Crystal record: ZrIr2Si2 (I4/mmm)

This crystal was modelled from ZrNi2Si2 (I4/mmm) by replacing Ni by Ir.

How was it computed?
VASP relaxed the cell in PBEsol, with PBE PAW potentials (Si, Zr_sv, Ir), a 450 eV cutoff, Gaussian smearing of 0.1 eV. That geometry also served for the hybrid HSE06 (VASP). A copy was also relaxed with the machine-learned potential SevenNet-l3i5 and MS1 (VASP).

Computing times, on virtual CPUs of a shared Intel Xeon server
Method | k-points | One run
PBEsol (VASP) | 9×9×9 | 39 s on 1 CPU
r2SCAN (VASP) | 9×9×9 | 3.5 min on 1 CPU
MS1 (VASP) | 9×9×9 | 3.8 min on 1 CPU
HSE06 (VASP) | 8×8×8 | 6.8 min on 16 CPUs
RPA@r2SCAN (VASP) | n/a | 1.7 h on 16 CPUs
SevenNet-l3i5 | n/a | under 1 s on 1 CPU
One run is the wall time to compute the 5-atom cell from scratch, at fixed geometry with those k-points, plus any analysis of its bands, orbitals and charges, which differs between methods. HSE06 (VASP) takes its exact exchange from every second k-point along each axis. The RPA's time for a cell covers about twenty starts of its program, on the primitive cell and several k-meshes, which count as one run.

HSE06 tends to make a metal's bands too wide and its moments too large, so a GGA is often nearer to measurement. MS1 is a meta-GGA “made simple”, with one fitted parameter. The density of states is a broadened average over interpolated bands, and can be 20% or more from the value at the Fermi level itself.

Where are the atoms?
The crystal is tetragonal (I4/mmm). Its primitive cell in extended XYZ format, in Å:
5
Lattice="0 -3.9488 0 -3.9488 0 0 1.9744 -1.9744 -4.9191" pbc="T T T"
Si -1.974 -1.974 -1.143
Si 0 -3.949 -3.776
Ir -1.974 -3.949 -2.46
Ir 0 -1.974 -2.46
Zr 0 0 0

What is known of its stability?
At 0 K, PBEsol finds no imaginary vibration at the zone centre. The RPA's numerical error is about 5 meV per atom in a crystal with a clear gap and 15 in one without, or at times three times that, so it doesn't resolve smaller differences. In RPA@r2SCAN (VASP), at the PBEsol geometry and so with some strain energy, this crystal's formation energy from the elements is −0.901 eV/atom.

What does the calculation predict?
Property | PBEsol | HSE06 | SevenNet-l3i5 | MS1
Formation energy (eV/atom) | −0.971 | n/a | −0.952 | −0.880
Volume per atom (Å³) | 15.34 | n/a | 15.71 | 15.33
Bulk modulus (GPa) | 229 | n/a | 222 | n/a
Density of states at E_F (states/eV per atom) | 0.35 | 0.26 | n/a | 0.33
Shear modulus (GPa) | 111 | n/a | 69 | n/a
Debye temperature from elasticity (K) | 416 | n/a | 331 | n/a
Highest phonon at Γ (cm⁻¹) | 575 | n/a | 524 | n/a

It has no band gap in PBEsol, and the states at the Fermi level are mainly Ir d and Zr d. It has none in HSE06 either.